Relaxed structures: Np3As4

In Np3As4, one As atom in 16 was replaced by Si, Ge or Sb. All runs used one cell of 28 atoms, in which the atoms and the lattice relaxed.

Si substituting for As in Np3As4 (I-43d), 1 in 16, spin-polarized, relaxed in PBEsol:
{"group": "R3", "cell": {"a": 11.785, "c": 14.523}, "sites": [["As", "3a", 0, 0, 0.0782], ["As", "3a", 0, 0, 0.5804], ["As", "3a", 0, 0, 0.8305], ["As", "9b", 0.1118, 0.387, 0.5579], ["As", "9b", 0.1124, 0.727, 0.3084], ["As", "9b", 0.1147, 0.7289, 0.8058], ["As", "9b", 0.1213, 0.3963, 0.0535], ["Np", "9b", 0.0397, 0.2077, 0.7087], ["Np", "9b", 0.0412, 0.8318, 0.9581], ["Np", "9b", 0.0432, 0.8321, 0.4618], ["Np", "9b", 0.0446, 0.2093, 0.2046], ["Si", "3a", 0, 0, 0.3346]]}

Sb substituting for As in Np3As4 (I-43d), 1 in 16, spin-polarized, relaxed in PBEsol:
{"group": "R3", "cell": {"a": 11.85, "c": 14.597}, "sites": [["As", "3a", 0, 0, 0.079], ["As", "3a", 0, 0, 0.5797], ["As", "3a", 0, 0, 0.831], ["As", "9b", 0.1119, 0.7274, 0.31], ["As", "9b", 0.1147, 0.3887, 0.5585], ["As", "9b", 0.1168, 0.7296, 0.8068], ["As", "9b", 0.1174, 0.3939, 0.0521], ["Np", "9b", 0.0401, 0.2069, 0.7089], ["Np", "9b", 0.0418, 0.8325, 0.9589], ["Np", "9b", 0.0429, 0.8279, 0.4647], ["Np", "9b", 0.0462, 0.218, 0.2007], ["Sb", "3a", 0, 0, 0.3286]]}
